Relaxed structures: Hf3Zn3N

In Hf3Zn3N, one Zn atom in 12 (6-fold site) was replaced by Ag or Pt. All runs used one cell of 28 atoms, in which the atoms and the lattice relaxed.

Ag substituting for Zn (6-fold site) in Hf3Zn3N (Fd-3m), 1 in 12, relaxed in r2SCAN:
{"group": "R-3m", "cell": {"a": 8.462, "c": 20.763}, "sites": [["Ag", "3a", 0, 0, 0], ["Hf", "18h", 0.0845, 0.5423, 0.1038], ["Hf", "18h", 0.0847, 0.5424, 0.3534], ["N", "3b", 0, 0, 0.5], ["N", "9e", 0, 0.5, 0], ["Zn", "6c", 0, 0, 0.2067], ["Zn", "9d", 0, 0.5, 0.5], ["Zn", "18h", 0.1103, 0.2205, 0.0992]]}

Ag substituting for Zn (6-fold site) in Hf3Zn3N (Fd-3m), 1 in 12, relaxed in PBEsol:
{"group": "R-3m", "cell": {"a": 8.408, "c": 20.637}, "sites": [["Ag", "3a", 0, 0, 0], ["Hf", "18h", 0.0842, 0.5421, 0.3534], ["Hf", "18h", 0.0844, 0.5422, 0.1038], ["N", "3b", 0, 0, 0.5], ["N", "9e", 0, 0.5, 0], ["Zn", "6c", 0, 0, 0.2068], ["Zn", "9d", 0, 0.5, 0.5], ["Zn", "18h", 0.1102, 0.2204, 0.0993]]}

Ag substituting for Zn (6-fold site) in Hf3Zn3N (Fd-3m), 1 in 12, relaxed in HSE06:
{"group": "R-3m", "cell": {"a": 8.515, "c": 20.894}, "sites": [["Ag", "3a", 0, 0, 0], ["Hf", "18h", 0.0865, 0.5432, 0.3528], ["Hf", "18h", 0.0866, 0.5433, 0.1033], ["N", "3b", 0, 0, 0.5], ["N", "9e", 0, 0.5, 0], ["Zn", "6c", 0, 0, 0.2073], ["Zn", "9d", 0, 0.5, 0.5], ["Zn", "18h", 0.1108, 0.2217, 0.0987]]}

Pt substituting for Zn (6-fold site) in Hf3Zn3N (Fd-3m), 1 in 12, relaxed in r2SCAN:
{"group": "R-3m", "cell": {"a": 8.42, "c": 20.804}, "sites": [["Hf", "18h", 0.0786, 0.5393, 0.3528], ["Hf", "18h", 0.0834, 0.5417, 0.1041], ["N", "3b", 0, 0, 0.5], ["N", "9e", 0, 0.5, 0], ["Pt", "3a", 0, 0, 0], ["Zn", "6c", 0, 0, 0.2076], ["Zn", "9d", 0, 0.5, 0.5], ["Zn", "18h", 0.1091, 0.2183, 0.0989]]}

Pt substituting for Zn (6-fold site) in Hf3Zn3N (Fd-3m), 1 in 12, relaxed in PBEsol:
{"group": "R-3m", "cell": {"a": 8.366, "c": 20.686}, "sites": [["Hf", "18h", 0.0784, 0.5392, 0.3529], ["Hf", "18h", 0.0834, 0.5417, 0.1042], ["N", "3b", 0, 0, 0.5], ["N", "9e", 0, 0.5, 0], ["Pt", "3a", 0, 0, 0], ["Zn", "6c", 0, 0, 0.2078], ["Zn", "9d", 0, 0.5, 0.5], ["Zn", "18h", 0.1091, 0.2183, 0.099]]}

Pt substituting for Zn (6-fold site) in Hf3Zn3N (Fd-3m), 1 in 12, relaxed in HSE06:
{"group": "R-3m", "cell": {"a": 8.466, "c": 20.933}, "sites": [["Hf", "18h", 0.0793, 0.5396, 0.3521], ["Hf", "18h", 0.0852, 0.5426, 0.1037], ["N", "3b", 0, 0, 0.5], ["N", "9e", 0, 0.5, 0], ["Pt", "3a", 0, 0, 0], ["Zn", "6c", 0, 0, 0.2082], ["Zn", "9d", 0, 0.5, 0.5], ["Zn", "18h", 0.1093, 0.2187, 0.0983]]}
